Relaxed structures: ZrS2

The crystal structure of ZrS2 was changed from Fm-3m to pyrite, P21/c or trigonal prismatic (2H). The composition was held, and the atoms and the lattice relaxed within each structure's symmetry.

ZrS2 (Fm-3m), unstable to distortion according to a learned potential, relaxed in PBE+D3(BJ) (VASP):
{"group": "Fm-3m", "cell": {"a": 6.198}, "sites": [["S", "8c", 0.25, 0.25, 0.25], ["Zr", "4a", 0, 0, 0]]}

ZrS2 (Pa-3), unstable to distortion according to a learned potential, relaxed in PBE+D3(BJ) (VASP):
{"group": "Pa-3", "cell": {"a": 6.283}, "sites": [["S", "8c", 0.1502, 0.6502, 0.8498], ["Zr", "4a", 0, 0, 0]]}

ZrS2 (P63/mmc), relaxed in PBE+D3(BJ) (VASP):
{"group": "P6_3/mmc", "cell": {"a": 3.541, "c": 11.938}, "sites": [["S", "4f", "1/3", "2/3", 0.6188], ["Zr", "2c", "1/3", "2/3", 0.25]]}
